Relaxed structures: Mo3Al

In Mo3Al, one Mo atom in 24 was replaced by As or Pd. All runs used one cell of 32 atoms, in which the atoms and the lattice relaxed.

As substituting for Mo in Mo3Al (Pm-3n), 1 in 24, relaxed in r2SCAN:
{"group": "I-4m2", "cell": {"a": 9.923, "c": 9.864}, "sites": [["Al", "8i", 0, 0.2485, 0.6253], ["Al", "8i", 0, 0.2517, 0.1249], ["As", "2a", 0, 0, 0], ["Mo", "2b", 0, 0, 0.5], ["Mo", "2c", 0, 0.5, 0.25], ["Mo", "2d", 0, 0.5, 0.75], ["Mo", "4e", 0, 0, 0.2476], ["Mo", "4f", 0, 0.5, 0.5008], ["Mo", "16j", 0.1241, 0.2495, 0.3745], ["Mo", "16j", 0.1268, 0.2527, 0.8746]]}

As substituting for Mo in Mo3Al (Pm-3n), 1 in 24, relaxed in PBEsol:
{"group": "I-4m2", "cell": {"a": 9.872, "c": 9.814}, "sites": [["Al", "8i", 0, 0.2486, 0.6253], ["Al", "8i", 0, 0.2517, 0.125], ["As", "2a", 0, 0, 0], ["Mo", "2b", 0, 0, 0.5], ["Mo", "2c", 0, 0.5, 0.25], ["Mo", "2d", 0, 0.5, 0.75], ["Mo", "4e", 0, 0, 0.2479], ["Mo", "4f", 0, 0.5, 0.5007], ["Mo", "16j", 0.1242, 0.2495, 0.3745], ["Mo", "16j", 0.1266, 0.2528, 0.8746]]}

As substituting for Mo in Mo3Al (Pm-3n), 1 in 24, relaxed in HSE06:
{"group": "I-4m2", "cell": {"a": 9.875, "c": 9.805}, "sites": [["Al", "8i", 0, 0.2482, 0.6255], ["Al", "8i", 0, 0.2517, 0.1248], ["As", "2a", 0, 0, 0], ["Mo", "2b", 0, 0, 0.5], ["Mo", "2c", 0, 0.5, 0.25], ["Mo", "2d", 0, 0.5, 0.75], ["Mo", "4e", 0, 0, 0.2472], ["Mo", "4f", 0, 0.5, 0.5009], ["Mo", "16j", 0.124, 0.2495, 0.3746], ["Mo", "16j", 0.127, 0.2529, 0.8748]]}

As substituting for Mo in Mo3Al (Pm-3n), 1 in 24, relaxed in HISS:
{"group": "I-4m2", "cell": {"a": 9.848, "c": 9.773}, "sites": [["Al", "8i", 0, 0.2482, 0.6253], ["Al", "8i", 0, 0.2519, 0.1247], ["As", "2a", 0, 0, 0], ["Mo", "2b", 0, 0, 0.5], ["Mo", "2c", 0, 0.5, 0.25], ["Mo", "2d", 0, 0.5, 0.75], ["Mo", "4e", 0, 0, 0.247], ["Mo", "4f", 0, 0.5, 0.5009], ["Mo", "16j", 0.124, 0.2494, 0.3745], ["Mo", "16j", 0.1272, 0.2527, 0.8748]]}

Pd substituting for Mo in Mo3Al (Pm-3n), 1 in 24, relaxed in r2SCAN:
{"group": "I-4m2", "cell": {"a": 9.878, "c": 9.934}, "sites": [["Al", "8i", 0, 0.248, 0.1233], ["Al", "8i", 0, 0.2512, 0.6233], ["Mo", "2b", 0, 0, 0.5], ["Mo", "2c", 0, 0.5, 0.25], ["Mo", "2d", 0, 0.5, 0.75], ["Mo", "4e", 0, 0, 0.258], ["Mo", "4f", 0, 0.5, 0.001], ["Mo", "16j", 0.1248, 0.2505, 0.374], ["Mo", "16j", 0.1251, 0.2522, 0.8725], ["Pd", "2a", 0, 0, 0]]}

Pd substituting for Mo in Mo3Al (Pm-3n), 1 in 24, relaxed in PBEsol:
{"group": "I-4m2", "cell": {"a": 9.827, "c": 9.881}, "sites": [["Al", "8i", 0, 0.2478, 0.1234], ["Al", "8i", 0, 0.2511, 0.6233], ["Mo", "2b", 0, 0, 0.5], ["Mo", "2c", 0, 0.5, 0.25], ["Mo", "2d", 0, 0.5, 0.75], ["Mo", "4e", 0, 0, 0.2579], ["Mo", "4f", 0, 0.5, 0.001], ["Mo", "16j", 0.1248, 0.2506, 0.3741], ["Mo", "16j", 0.1251, 0.252, 0.8726], ["Pd", "2a", 0, 0, 0]]}

Pd substituting for Mo in Mo3Al (Pm-3n), 1 in 24, relaxed in HSE06:
{"group": "I-4m2", "cell": {"a": 9.828, "c": 9.883}, "sites": [["Al", "8i", 0, 0.248, 0.1228], ["Al", "8i", 0, 0.2512, 0.6231], ["Mo", "2b", 0, 0, 0.5], ["Mo", "2c", 0, 0.5, 0.25], ["Mo", "2d", 0, 0.5, 0.75], ["Mo", "4e", 0, 0, 0.2585], ["Mo", "4f", 0, 0.5, 0.001], ["Mo", "16j", 0.1247, 0.2504, 0.3738], ["Mo", "16j", 0.1252, 0.2526, 0.8721], ["Pd", "2a", 0, 0, 0]]}

Pd substituting for Mo in Mo3Al (Pm-3n), 1 in 24, relaxed in HISS:
{"group": "I-4m2", "cell": {"a": 9.801, "c": 9.853}, "sites": [["Al", "8i", 0, 0.2482, 0.1225], ["Al", "8i", 0, 0.2511, 0.6231], ["Mo", "2b", 0, 0, 0.5], ["Mo", "2c", 0, 0.5, 0.25], ["Mo", "2d", 0, 0.5, 0.75], ["Mo", "4e", 0, 0, 0.2585], ["Mo", "4f", 0, 0.5, 0.0009], ["Mo", "16j", 0.1245, 0.2504, 0.3737], ["Mo", "16j", 0.1253, 0.2528, 0.8721], ["Pd", "2a", 0, 0, 0]]}
